Relaxed structures: GeSb2Te4

In GeSb2Te4, one Ge atom in 4 was replaced by Li or Cu. All runs used one cell of 28 atoms, in which the atoms and the lattice relaxed.

GeSb2Te4 (R3m), relaxed in optB88-vdW (CP2K):
{"group": "R3m", "cell": {"a": 4.315, "c": 43.633}, "sites": [["Ge", "3a", 0, 0, 0.0053], ["Sb", "3a", 0, 0, 0.2457], ["Sb", "3a", 0, 0, 0.485], ["Te", "3a", 0, 0, 0.1118], ["Te", "3a", 0, 0, 0.3716], ["Te", "3a", 0, 0, 0.6196], ["Te", "3a", 0, 0, 0.8661]]}

Li substituting for Ge in GeSb2Te4 (R3m), 1 in 4, relaxed in r2SCAN+rVV10 (our DFT code):
{"group": "R3m", "cell": {"a": 8.43, "c": 42.518}, "sites": [["Ge", "9b", 0.0117, 0.5058, 0.9933], ["Li", "3a", 0, 0, 0.9935], ["Sb", "3a", 0, 0, 0.5178], ["Sb", "3a", 0, 0, 0.7573], ["Sb", "9b", 0.0012, 0.5006, 0.5149], ["Sb", "9b", 0.0033, 0.5017, 0.7527], ["Te", "3a", 0, 0, 0.1341], ["Te", "3a", 0, 0, 0.3786], ["Te", "3a", 0, 0, 0.6295], ["Te", "3a", 0, 0, 0.8891], ["Te", "9b", 0.0008, 0.5004, 0.1341], ["Te", "9b", 0.0015, 0.5008, 0.8896], ["Te", "9b", 0.1672, 0.3344, 0.7127], ["Te", "9b", 0.1683, 0.3366, 0.9626]]}

Li substituting for Ge in GeSb2Te4 (R3m), 1 in 4, relaxed in rVV10 (our DFT code):
{"group": "R3m", "cell": {"a": 8.619, "c": 42.895}, "sites": [["Ge", "9b", 0.1715, 0.3429, 0.3409], ["Li", "3a", 0, 0, 0.009], ["Sb", "3a", 0, 0, 0.2435], ["Sb", "3a", 0, 0, 0.4817], ["Sb", "9b", 0.1674, 0.3347, 0.8173], ["Sb", "9b", 0.1683, 0.3366, 0.5801], ["Te", "3a", 0, 0, 0.1094], ["Te", "3a", 0, 0, 0.3722], ["Te", "3a", 0, 0, 0.6209], ["Te", "3a", 0, 0, 0.8652], ["Te", "9b", 0.0002, 0.5001, 0.8657], ["Te", "9b", 0.0019, 0.5009, 0.3719], ["Te", "9b", 0.0028, 0.5014, 0.6209], ["Te", "9b", 0.1673, 0.3346, 0.4426]]}

Li substituting for Ge in GeSb2Te4 (R3m), 1 in 4, relaxed in optB88-vdW (CP2K):
{"group": "R3m", "cell": {"a": 8.618, "c": 43.223}, "sites": [["Ge", "9b", 0.0107, 0.5053, 0.9925], ["Li", "3a", 0, 0, 0.9916], ["Sb", "3a", 0, 0, 0.5187], ["Sb", "3a", 0, 0, 0.7574], ["Sb", "9b", 0.0016, 0.5008, 0.5155], ["Sb", "9b", 0.0041, 0.502, 0.753], ["Te", "3a", 0, 0, 0.1344], ["Te", "3a", 0, 0, 0.3793], ["Te", "3a", 0, 0, 0.6282], ["Te", "3a", 0, 0, 0.8897], ["Te", "9b", 0.0001, 0.5001, 0.1343], ["Te", "9b", 0.0017, 0.5008, 0.8902], ["Te", "9b", 0.1675, 0.3351, 0.9618], ["Te", "9b", 0.168, 0.3359, 0.7128]]}

Cu substituting for Ge in GeSb2Te4 (R3m), 1 in 4, relaxed in r2SCAN+rVV10 (our DFT code):
{"group": "R3m", "cell": {"a": 8.413, "c": 42.477}, "sites": [["Cu", "3a", 0, 0, 0.0241], ["Ge", "9b", 0.1689, 0.3377, 0.3376], ["Sb", "3a", 0, 0, 0.247], ["Sb", "3a", 0, 0, 0.4846], ["Sb", "9b", 0.1668, 0.3336, 0.8174], ["Sb", "9b", 0.1672, 0.3344, 0.579], ["Te", "3a", 0, 0, 0.11], ["Te", "3a", 0, 0, 0.3696], ["Te", "3a", 0, 0, 0.6202], ["Te", "3a", 0, 0, 0.865], ["Te", "9b", 0.0008, 0.5004, 0.1103], ["Te", "9b", 0.0011, 0.5006, 0.8655], ["Te", "9b", 0.0037, 0.5019, 0.6208], ["Te", "9b", 0.006, 0.503, 0.3694]]}

Cu substituting for Ge in GeSb2Te4 (R3m), 1 in 4, relaxed in rVV10 (our DFT code):
{"group": "R3m", "cell": {"a": 8.605, "c": 43.018}, "sites": [["Cu", "3a", 0, 0, 0.971], ["Ge", "9b", 0.0022, 0.5011, 0.9947], ["Sb", "3a", 0, 0, 0.5168], ["Sb", "3a", 0, 0, 0.7537], ["Sb", "9b", 0.0011, 0.5006, 0.7548], ["Sb", "9b", "1/6", 0.3333, 0.8503], ["Te", "3a", 0, 0, 0.1357], ["Te", "3a", 0, 0, 0.3805], ["Te", "3a", 0, 0, 0.6284], ["Te", "3a", 0, 0, 0.8911], ["Te", "9b", 0.167, 0.3339, 0.2243], ["Te", "9b", 0.1672, 0.3343, 0.4683], ["Te", "9b", 0.1684, 0.3368, 0.713], ["Te", "9b", 0.1709, 0.3417, 0.9621]]}

Cu substituting for Ge in GeSb2Te4 (R3m), 1 in 4, relaxed in optB88-vdW (CP2K):
{"group": "R3m", "cell": {"a": 8.599, "c": 43.42}, "sites": [["Cu", "3a", 0, 0, 0.9744], ["Ge", "9b", 0.0028, 0.5014, 0.9949], ["Sb", "3a", 0, 0, 0.516], ["Sb", "3a", 0, 0, 0.7535], ["Sb", "9b", 0.0001, 0.5, 0.5164], ["Sb", "9b", 0.0011, 0.5006, 0.7549], ["Te", "3a", 0, 0, 0.1354], ["Te", "3a", 0, 0, 0.381], ["Te", "3a", 0, 0, 0.6288], ["Te", "3a", 0, 0, 0.8901], ["Te", "9b", 0.1672, 0.3344, 0.2233], ["Te", "9b", 0.1673, 0.3347, 0.4681], ["Te", "9b", 0.1687, 0.3374, 0.7134], ["Te", "9b", 0.1705, 0.341, 0.9625]]}
